Relaxed structures: HfZrAl6

In HfZrAl6, every Al atom was replaced by Zn, Ga or In. Each began in the structure of HfZrAl6, and the atoms and the lattice relaxed within its symmetry.

HfZrZn6 (I4mm), held on the lattice of HfZrAl6, relaxed in PBEsol (VASP):
{"group": "I4mm", "cell": {"a": 3.977, "c": 17.116}, "sites": [["Hf", "2a", 0, 0, 0.1239], ["Zn", "2a", 0, 0, 0.3552], ["Zn", "2a", 0, 0, 0.6422], ["Zn", "4b", 0, 0.5, 0.0016], ["Zn", "4b", 0, 0.5, 0.2492], ["Zr", "2a", 0, 0, 0.8773]]}
